Relaxed structures: Be2HgZn2Se5

A uniaxial stress strained Be2HgZn2Se5 along [11-20]. Positive strain is tensile. Indices refer to the conventional cell of the ordered crystal (R3m). The atoms and the rest of the lattice relaxed, so that the only stress is the imposed one.

Be2HgZn2Se5 (R3m), -1.5% uniaxial strain along [11-20], relaxed in r2SCAN (VASP):
{"group": "Cm", "cell": {"a": 6.827, "b": 3.861, "c": 16.544, "beta": 98.29}, "sites": [["Be", "2a", 0.0954, 0.5, 0.7825], ["Be", "2a", 0.2024, 0, 0.6052], ["Hg", "2a", 0.4941, 0.5, 0.9982], ["Se", "2a", 0.0549, 0, 0.1568], ["Se", "2a", 0.1377, 0.5, 0.9169], ["Se", "2a", 0.248, 0, 0.7409], ["Se", "2a", 0.3548, 0.5, 0.5636], ["Se", "2a", 0.4541, 0, 0.3596], ["Zn", "2a", 0.3039, 0.5, 0.415], ["Zn", "2a", 0.4046, 0, 0.2114]]}

Be2HgZn2Se5 (R3m), -1.5% uniaxial strain along [11-20], relaxed in PBEsol (VASP):
{"group": "Cm", "cell": {"a": 6.79, "b": 3.84, "c": 16.444, "beta": 98.3}, "sites": [["Be", "2a", 0.095, 0.5, 0.7821], ["Be", "2a", 0.2023, 0, 0.6051], ["Hg", "2a", 0.4949, 0.5, 0.9978], ["Se", "2a", 0.0539, 0, 0.1562], ["Se", "2a", 0.1381, 0.5, 0.9169], ["Se", "2a", 0.2483, 0, 0.7414], ["Se", "2a", 0.3555, 0.5, 0.5644], ["Se", "2a", 0.4544, 0, 0.3597], ["Zn", "2a", 0.3042, 0.5, 0.4153], ["Zn", "2a", 0.4035, 0, 0.211]]}

Be2HgZn2Se5 (R3m), -0.75% uniaxial strain along [11-20], relaxed in r2SCAN (VASP):
{"group": "Cm", "cell": {"a": 6.808, "b": 3.89, "c": 16.515, "beta": 98.09}, "sites": [["Be", "2a", 0.0947, 0.5, 0.7825], ["Be", "2a", 0.202, 0, 0.6052], ["Hg", "2a", 0.4965, 0.5, 0.998], ["Se", "2a", 0.0537, 0, 0.1569], ["Se", "2a", 0.1383, 0.5, 0.9171], ["Se", "2a", 0.2474, 0, 0.741], ["Se", "2a", 0.3547, 0.5, 0.5636], ["Se", "2a", 0.4539, 0, 0.3597], ["Zn", "2a", 0.3046, 0.5, 0.4148], ["Zn", "2a", 0.4043, 0, 0.2112]]}

Be2HgZn2Se5 (R3m), -0.75% uniaxial strain along [11-20], relaxed in PBEsol (VASP):
{"group": "Cm", "cell": {"a": 6.771, "b": 3.869, "c": 16.413, "beta": 98.1}, "sites": [["Be", "2a", 0.0944, 0.5, 0.7821], ["Be", "2a", 0.2019, 0, 0.6051], ["Hg", "2a", 0.4968, 0.5, 0.9976], ["Se", "2a", 0.0532, 0, 0.1563], ["Se", "2a", 0.1385, 0.5, 0.9172], ["Se", "2a", 0.2476, 0, 0.7416], ["Se", "2a", 0.3551, 0.5, 0.5644], ["Se", "2a", 0.454, 0, 0.3598], ["Zn", "2a", 0.3048, 0.5, 0.4151], ["Zn", "2a", 0.4037, 0, 0.2108]]}

Be2HgZn2Se5 (R3m), +0.75% uniaxial strain along [11-20], relaxed in r2SCAN (VASP):
{"group": "Cm", "cell": {"a": 6.768, "b": 3.949, "c": 16.456, "beta": 97.68}, "sites": [["Be", "2a", 0.0936, 0.5, 0.7825], ["Be", "2a", 0.2017, 0, 0.6051], ["Hg", "2a", 0.0019, 0, 0.9976], ["Se", "2a", 0.0497, 0, 0.1571], ["Se", "2a", 0.1397, 0.5, 0.9174], ["Se", "2a", 0.2468, 0, 0.7413], ["Se", "2a", 0.3548, 0.5, 0.5638], ["Se", "2a", 0.4536, 0, 0.3599], ["Zn", "2a", 0.3064, 0.5, 0.4145], ["Zn", "2a", 0.4018, 0, 0.2109]]}

Be2HgZn2Se5 (R3m), +0.75% uniaxial strain along [11-20], relaxed in PBEsol (VASP):
{"group": "Cm", "cell": {"a": 6.734, "b": 3.928, "c": 16.349, "beta": 97.68}, "sites": [["Be", "2a", 0.0933, 0.5, 0.7822], ["Be", "2a", 0.2013, 0, 0.605], ["Hg", "2a", 0.0007, 0, 0.9972], ["Se", "2a", 0.0518, 0, 0.1566], ["Se", "2a", 0.1392, 0.5, 0.9176], ["Se", "2a", 0.2465, 0, 0.7419], ["Se", "2a", 0.3545, 0.5, 0.5645], ["Se", "2a", 0.4531, 0, 0.3599], ["Zn", "2a", 0.3056, 0.5, 0.4146], ["Zn", "2a", 0.4041, 0, 0.2104]]}

Be2HgZn2Se5 (R3m), +1.5% uniaxial strain along [11-20], relaxed in r2SCAN (VASP):
{"group": "Cm", "cell": {"a": 6.749, "b": 3.978, "c": 16.426, "beta": 97.47}, "sites": [["Be", "2a", 0.093, 0.5, 0.7826], ["Be", "2a", 0.2013, 0, 0.6051], ["Hg", "2a", 0.0045, 0, 0.9974], ["Se", "2a", 0.0489, 0, 0.1571], ["Se", "2a", 0.1404, 0.5, 0.9177], ["Se", "2a", 0.2463, 0, 0.7414], ["Se", "2a", 0.3546, 0.5, 0.5638], ["Se", "2a", 0.4529, 0, 0.3599], ["Zn", "2a", 0.3065, 0.5, 0.4143], ["Zn", "2a", 0.4018, 0, 0.2107]]}

Be2HgZn2Se5 (R3m), +1.5% uniaxial strain along [11-20], relaxed in PBEsol (VASP):
{"group": "Cm", "cell": {"a": 6.715, "b": 3.957, "c": 16.315, "beta": 97.48}, "sites": [["Be", "2a", 0.0927, 0.5, 0.7822], ["Be", "2a", 0.201, 0, 0.605], ["Hg", "2a", 0.0024, 0, 0.997], ["Se", "2a", 0.051, 0, 0.1567], ["Se", "2a", 0.1393, 0.5, 0.9179], ["Se", "2a", 0.2459, 0, 0.742], ["Se", "2a", 0.3542, 0.5, 0.5646], ["Se", "2a", 0.4528, 0, 0.36], ["Zn", "2a", 0.3063, 0.5, 0.4144], ["Zn", "2a", 0.4043, 0, 0.2102]]}

Be2HgZn2Se5 (R3m), +1.5% uniaxial strain along [11-20], other dimensions held, relaxed in r2SCAN (VASP):
{"group": "Cm", "cell": {"a": 6.789, "b": 3.978, "c": 16.486, "beta": 97.89}, "sites": [["Be", "2a", 0.2991, 0.5, 0.3948], ["Be", "2a", 0.4065, 0, 0.2172], ["Hg", "2a", 0.4962, 0.5, 0.0028], ["Se", "2a", 0.0474, 0.5, 0.6401], ["Se", "2a", 0.1459, 0, 0.4363], ["Se", "2a", 0.2533, 0.5, 0.2586], ["Se", "2a", 0.3597, 0, 0.0822], ["Se", "2a", 0.4504, 0.5, 0.8429], ["Zn", "2a", 0.0976, 0.5, 0.7894], ["Zn", "2a", 0.194, 0, 0.5858]]}

Be2HgZn2Se5 (R3m), +1.5% uniaxial strain along [11-20], other dimensions held, relaxed in PBEsol (VASP):
{"group": "Cm", "cell": {"a": 6.752, "b": 3.957, "c": 16.381, "beta": 97.9}, "sites": [["Be", "2a", 0.2993, 0.5, 0.3949], ["Be", "2a", 0.4065, 0, 0.2175], ["Hg", "2a", 0.4976, 0.5, 0.0031], ["Se", "2a", 0.0475, 0.5, 0.6401], ["Se", "2a", 0.1462, 0, 0.4355], ["Se", "2a", 0.2535, 0.5, 0.258], ["Se", "2a", 0.3604, 0, 0.082], ["Se", "2a", 0.449, 0.5, 0.8434], ["Zn", "2a", 0.0958, 0.5, 0.7898], ["Zn", "2a", 0.1942, 0, 0.5857]]}
